Relaxed structures: Ge3Si3N8

A uniaxial stress strained Ge3Si3N8 along [11-20]. Positive strain is tensile. The atoms and the rest of the lattice relaxed, so that the only stress is the imposed one.

Ge3Si3N8 (P-6), -1% uniaxial strain along [11-20], relaxed in PBEsol (VASP):
{"group": "Pm", "cell": {"a": 7.757, "b": 2.998, "c": 7.84, "beta": 119.65}, "sites": [["Ge", "1b", 0.1677, 0.5, 0.7705], ["Ge", "1b", 0.2334, 0.5, 0.4028], ["Ge", "1b", 0.6023, 0.5, 0.8321], ["N", "1a", 0.0149, 0, 0.702], ["N", "1a", 0.2994, 0, 0.3164], ["N", "1a", 0.6661, 0, 0.3318], ["N", "1a", 0.6886, 0, 0.984], ["N", "1b", 0.3341, 0.5, 0.6684], ["N", "1b", 0.3435, 0.5, 0.0385], ["N", "1b", 0.6903, 0.5, 0.6513], ["N", "1b", 0.9623, 0.5, 0.3068], ["Si", "1a", 0.4121, 0, 0.1732], ["Si", "1a", 0.7579, 0, 0.5836], ["Si", "1a", 0.8274, 0, 0.2386]]}

Ge3Si3N8 (P-6), -2% uniaxial strain along [11-20], relaxed in PBEsol (VASP):
{"group": "Pm", "cell": {"a": 7.679, "b": 3.001, "c": 7.847, "beta": 119.28}, "sites": [["Ge", "1b", 0.1665, 0.5, 0.7717], ["Ge", "1b", 0.2363, 0.5, 0.4062], ["Ge", "1b", 0.6042, 0.5, 0.8329], ["N", "1a", 0.0135, 0, 0.7023], ["N", "1a", 0.3007, 0, 0.3187], ["N", "1a", 0.6655, 0, 0.3302], ["N", "1a", 0.6916, 0, 0.984], ["N", "1b", 0.335, 0.5, 0.6703], ["N", "1b", 0.3415, 0.5, 0.0385], ["N", "1b", 0.6873, 0.5, 0.6478], ["N", "1b", 0.9632, 0.5, 0.3069], ["Si", "1a", 0.4108, 0, 0.1725], ["Si", "1a", 0.7552, 0, 0.5804], ["Si", "1a", 0.8288, 0, 0.2376]]}

Ge3Si3N8 (P-6), -3% uniaxial strain along [11-20], relaxed in PBEsol (VASP):
{"group": "Pm", "cell": {"a": 7.6, "b": 3.006, "c": 7.854, "beta": 118.9}, "sites": [["Ge", "1b", 0.1651, 0.5, 0.773], ["Ge", "1b", 0.2393, 0.5, 0.4098], ["Ge", "1b", 0.6061, 0.5, 0.8337], ["N", "1a", 0.012, 0, 0.7025], ["N", "1a", 0.3022, 0, 0.3213], ["N", "1a", 0.665, 0, 0.3285], ["N", "1a", 0.6946, 0, 0.9838], ["N", "1b", 0.3357, 0.5, 0.6723], ["N", "1b", 0.3393, 0.5, 0.0386], ["N", "1b", 0.6842, 0.5, 0.6443], ["N", "1b", 0.9643, 0.5, 0.3067], ["Si", "1a", 0.4094, 0, 0.1719], ["Si", "1a", 0.7524, 0, 0.5771], ["Si", "1a", 0.8304, 0, 0.2366]]}

Ge3Si3N8 (P-6), -3% uniaxial strain along [11-20], other dimensions held, relaxed in PBEsol (VASP):
{"group": "Pm", "cell": {"a": 7.6, "b": 2.993, "c": 7.777, "beta": 119.25}, "sites": [["Ge", "1b", 0.1639, 0.5, 0.7702], ["Ge", "1b", 0.2389, 0.5, 0.4068], ["Ge", "1b", 0.6052, 0.5, 0.8352], ["N", "1a", 0.0114, 0, 0.7037], ["N", "1a", 0.2994, 0, 0.3162], ["N", "1a", 0.6653, 0, 0.3296], ["N", "1a", 0.6957, 0, 0.9854], ["N", "1b", 0.3351, 0.5, 0.6709], ["N", "1b", 0.3423, 0.5, 0.0368], ["N", "1b", 0.6833, 0.5, 0.6455], ["N", "1b", 0.9653, 0.5, 0.3102], ["Si", "1a", 0.4105, 0, 0.17], ["Si", "1a", 0.7521, 0, 0.5795], ["Si", "1a", 0.8316, 0, 0.2399]]}
